Crystal record: NaInTiF6 (P312)

The starting structure is a calculated one from the Alexandria database (agm005092526).

Method
The geometry is from r2SCAN (our DFT code, 500 eV cutoff) under symmetry constraints. Single-point runs followed with G0W0@HSE06 (VASP). Values from PBEsol (our DFT code) follow a separate relaxation.

Computing times, on virtual CPUs of a shared Intel Xeon server
Method | k-points | One run
r2SCAN (our DFT code) | 5×5×5 | 73 s on 1 CPU
PBEsol (our DFT code) | 5×5×5 | 40 s on 1 CPU
r2SCAN+SOC (our DFT code) | 5×5×5 | 2 min on 1 CPU
MS-B86bl (VASP) | 5×5×5 | not given
HSE06 (our DFT code) | 3×3×3 | 87 s on 1 CPU
HISS (our DFT code) | 3×3×3 | 99 s on 1 CPU
G0W0@HSE06 (VASP) | 2×2×2 | not given
QSGW (VASP) | 2×2×2 | not given
G0W0+BSE (VASP) | 4×4×4 | not given
One run is the wall time to compute the 9-atom cell from scratch, at fixed geometry with those k-points, plus any analysis of its bands, orbitals and charges, which differs between methods. Semilocal runs correct the energies, forces and stresses of HSE06 (our DFT code) and HISS (our DFT code) for a coarse k-mesh, and a single run's time leaves them out. The time of a method with +BSE in its name includes its semilocal bands and screening, but not the run whose gap it borrows.

The G0W0@HSE06 gap is rough, as its basis and k-mesh aren't fully converged.

Structure
data_NaInTiF6
_symmetry_space_group_name_H-M 'P312'
_symmetry_Int_Tables_number 149
_cell_length_a 5.674
_cell_length_b 5.674
_cell_length_c 5.531
_cell_angle_alpha 90
_cell_angle_beta 90
_cell_angle_gamma 120
loop_
_atom_site_label
_atom_site_fract_x
_atom_site_fract_y
_atom_site_fract_z
F1 0.3854 0.3142 0.1933
Na1 0 0 0
Ti1 0.6667 0.3333 0
In1 0.3333 0.6667 0.5

Properties
Band gap (eV): r2SCAN gives 2.63, G0W0@HSE06 gives 6.44, PBEsol gives 2.52
Formation energy (eV/atom): r2SCAN gives −3.153, PBEsol gives −2.922
Volume per atom (Å³): r2SCAN gives 17.13, PBEsol gives 17.13
Mean static permittivity: r2SCAN gives 14.5, PBEsol gives 14.1

In r2SCAN the gap is indirect; the valence edge is mainly In s and F p; the conduction edge is mainly Ti d. QSGW tends to overestimate gaps. The self-consistent QSGW in the program VASP gives a band gap of 6.73 eV. MS-B86bl in the program VASP disagrees on the volume per atom, giving 18.90 Å³. LDA in the program VASP disagrees on the volume per atom, giving 15.44 Å³. Excitons were added by the Bethe-Salpeter equation (G0W0+BSE, in VASP), on PBEsol bands moved rigidly to the gap of G0W0@HSE06. In tests, such excitons' binding energies lay up to 35% above those of published calculations. The ions are held still. In a polar crystal their screening weakens the real binding, at times severalfold if it is well under 1 eV. The equation's k-mesh and limited bands can put its refractive index 5% off, or 10% near the absorption edge. Too narrow a borrowed gap puts the excitons too low by as much, and an index too high. In G0W0+BSE, the lowest direct exciton's binding energy is 1.35 eV, the lowest bright exciton's energy is 5.17 eV and the mean refractive index at 589 nm is 1.63. The binding energy counts from the smallest direct gap, and that exciton is dark or weak.

Stability
At 0 K, r2SCAN finds no imaginary vibration at the zone centre, though the machine-learned potential PET-MAD-S 1.6 finds a vibration that is very soft or unstable.